Computed properties of NbWS3Te (Pm)

The starting structure is that of WS2 (P6_3/mmc), with 1/4 of the S replaced by Te and 1/2 of the W replaced by Nb in one ordered arrangement.

VASP relaxed the cell in PBE+D3(BJ), with PBE PAW potentials (S, Nb_sv, Te, W_sv), a 450 eV cutoff, Gaussian smearing of 0.1 eV.

Computing times, on virtual CPUs of a shared server
Method | k-points | One run
PBE+D3(BJ) (VASP) | 5×9×3 | 4.2 min on 2 CPUs
r2SCAN+rVV10 (VASP) | 5×9×3 | 4.5 min on 4 CPUs
One run is the wall time to compute the 12-atom cell from scratch, at fixed geometry with those k-points, plus any analysis of its bands, orbitals and charges, which differs between methods.

The density of states is a broadened average over interpolated bands, and can be 20% or more from the value at the Fermi level itself. The orbitals' densities at the program's own Fermi level add up to more than the PBE+D3(BJ) density of states. Two such values in three are over 10% too low, and some by half. The formation energy's elemental references include the S8 molecule.

Monoclinic, Pm (No. 6), with a = 5.740 Å, b = 3.305 Å, c = 12.312 Å, β = 90.1°
S 1b (0.172, 1/2, 0.1199), 1a (0.331, 0, 0.8870), 1b (0.172, 1/2, 0.3667), 1a (0.659, 0, 0.1183), 1b (0.837, 1/2, 0.8936), 1a (0.661, 0, 0.3691)
Nb 1b (0.830, 1/2, 0.2435), 1a (0.677, 0, 0.7711)
Te 1a (0.331, 0, 0.6126), 1b (0.837, 1/2, 0.6048)
W 1a (0.335, 0, 0.2436), 1b (0.158, 1/2, 0.7698)

Property | PBE+D3(BJ)
Formation energy (eV/atom) | −0.818
Volume per atom (Å³) | 19.46
Density of states within 0.4 eV of E_F (states/eV per atom) | 0.50

It has no band gap in PBE+D3(BJ), and the states at the Fermi level are mainly Nb d and W d.